ScCu2AlGa2 (Cccm)

This crystal was built from YCu2Al3 (P6/mmm) by replacing Y by Sc, then replacing 66.7% of the Al by Ga in an ordered pattern.

We optimised the atoms and lattice with plane-wave r2SCAN in our DFT code, keeping the symmetry. For comparison we relaxed it with the hybrid HSE06 (our DFT code), PBEsol (our DFT code) and the machine-learned potential PET-OMat-S.

Computing times, on virtual CPUs of a shared AMD EPYC server
Method | k-points | One run
r2SCAN (our DFT code) | 7×7×4 | 94 s on 1 CPU
r2SCAN (VASP) | 7×7×4 | not given
PBEsol (our DFT code) | 7×7×4 | 61 s on 1 CPU
mBEEF (VASP) | 7×7×4 | not given
r2SCAN+SOC (our DFT code) | 7×7×4 | 2.2 min on 2 CPUs
HSE06 (our DFT code) | 7×7×4 | 74 s on 8 CPUs
PET-OMat-S | n/a | under 1 s on 1 CPU
One run is the wall time to compute the 12-atom cell from scratch, at fixed geometry with those k-points, plus any analysis of its bands, orbitals and charges, which differs between methods.

A machine-learned potential finds that this structure, once disturbed, distorts and gains at least 42 meV per atom. HSE06 tends to make a metal's bands too wide and its moments too large, so a GGA is often nearer to measurement. The density of states is a broadened average over interpolated bands, and can be 20% or more from the value at the Fermi level itself.

The crystal is orthorhombic (Cccm). Its primitive cell in fractional coordinates:
a, b, c = 5.138, 5.155, 8.012 Å; α, β, γ = 90°, 90°, 119.89°
Ga 0.5 0 0.25
Ga 0.5 0 0.75
Ga 0.5 0.5 0.25
Ga 0 0.5 0.75
Al 0.5 0.5 0.75
Al 0 0.5 0.25
Cu 0.3305 0.6609 0
Cu 0.3305 0.6609 0.5
Cu 0.6695 0.3391 0
Cu 0.6695 0.3391 0.5
Sc 0 0 0
Sc 0 0 0.5

Property | r2SCAN | HSE06 | PBEsol | PET-OMat-S
Formation energy (eV/atom) | −0.351 | −0.346 | −0.335 | −0.289
Volume per atom (Å³) | 15.33 | 15.63 | 15.17 | 15.82
Bulk modulus (GPa) | n/a | n/a | 109 | 96
Density of states within 0.4 eV of E_F (states/eV per atom) | 0.28 | 0.24 | 0.30 | n/a
Shear modulus (GPa) | n/a | n/a | 67 | 56
Debye temperature from elasticity (K) | n/a | n/a | 440 | 404

It has no band gap in r2SCAN. It has none in HSE06 either.

At 0 K, PBEsol finds it unstable, with imaginary vibration at the zone centre (down to 36i cm⁻¹).